Crystal record: NbSi4C2Ge3 (Imm2)

NbSi4C2Ge3 was modelled from SnSi4C2Ge3 (Imm2; itself made from SiGe by substitution) by replacing Sn by Nb.

r2SCAN: meta-GGA DFT, gave the structure
HSE06: hybrid DFT, relaxed for itself
MACE-MPA-0: machine-learned potential, relaxed for itself

Computing times, on virtual CPUs of a shared AMD EPYC server
Method | k-points | One run
r2SCAN | 9×9×9 | 2.7 min on 1 CPU
HSE06 | 9×9×9 | 55 s on 16 CPUs
HISS | 9×9×9 | 57 s on 16 CPUs
MACE-MPA-0 | n/a | under 1 s on 1 CPU
One run is the wall time to compute the 10-atom cell from scratch, at fixed geometry with those k-points, plus any analysis of its bands, orbitals and charges, which differs between methods.

A machine-learned potential finds that this structure, once disturbed, distorts and gains at least 7 meV per atom. The formation energy's elemental references include diamond-cubic C. HSE06 tends to make a metal's bands too wide and its moments too large, so a GGA is often nearer to measurement. The density of states is a broadened average over interpolated bands, and can be 20% or more from the value at the Fermi level itself.

The crystal is orthorhombic (Imm2). Its primitive cell in POSCAR format:
NbSi4C2Ge3
1.0
-3.2131 0 0
0 0 -5.5024
1.6065 -9.3081 -2.7512
C Si Ge Nb
2 4 3 1
Direct
0.6061 0.1407 0.2123
0.3939 0.353 0.7877
0.1008 0.9672 0.2016
0.6873 0.2545 0.3747
0.3127 0.6292 0.6253
0.8992 0.1688 0.7984
0.196 0.5662 0.392
0.804 0.9582 0.608
0 0.7967 0
0.5 0.4156 0

Property | r2SCAN | HSE06 | MACE-MPA-0
Formation energy (eV/atom) | 0.212 | 0.259 | 0.173
Volume per atom (Å³) | 16.46 | 16.37 | 16.42
Bulk modulus (GPa) | n/a | n/a | 90
Density of states at E_F (states/eV per atom) | 0.40 | 0.34 | n/a

It has no band gap in r2SCAN. It has none in HSE06 or HISS either. The tight-binding model GFN1-xTB disagrees on the density of states at E_F, giving 0.81 states/eV per atom.

At 0 K, r2SCAN finds no imaginary vibration at the zone centre, though MACE-MPA-0 finds it unstable, with imaginary vibration in a supercell of 80 atoms (down to 35i cm⁻¹). In r2SCAN it is unstable against its elements.